Relaxed structures: TiVO4

In TiVO4, one V atom in 4 was replaced by Cr or Nb. All runs used one cell of 24 atoms, in which the atoms and the lattice relaxed.

Cr substituting for V in TiVO4 (Cmmm), 1 in 4, spin-polarized, relaxed in PBEsol (VASP):
{"group": "Immm", "cell": {"a": 6.428, "b": 6.478, "c": 11.548}, "sites": [["Cr", "2d", 0, 0.5, 0], ["O", "4e", 0.1996, 0, 0], ["O", "4f", 0.1984, 0, 0.5], ["O", "8l", 0, 0.3071, 0.3753], ["O", "8l", 0, 0.3082, 0.1295], ["O", "8m", 0.1998, 0, 0.2492], ["Ti", "4i", 0, 0, 0.1255], ["Ti", "4i", 0, 0, 0.3763], ["V", "2b", 0, 0.5, 0.5], ["V", "4j", 0, 0.5, 0.2489]]}

Nb substituting for V in TiVO4 (Cmmm), 1 in 4, spin-polarized, relaxed in PBEsol (VASP):
{"group": "Immm", "cell": {"a": 6.487, "b": 6.54, "c": 11.67}, "sites": [["Nb", "2d", 0, 0.5, 0], ["O", "4e", 0.1975, 0, 0], ["O", "4f", 0.1952, 0, 0.5], ["O", "8l", 0, 0.3034, 0.1286], ["O", "8l", 0, 0.3043, 0.3762], ["O", "8m", 0.1989, 0, 0.2505], ["Ti", "4i", 0, 0, 0.1244], ["Ti", "4i", 0, 0, 0.371], ["V", "2b", 0, 0.5, 0.5], ["V", "4j", 0, 0.5, 0.2595]]}
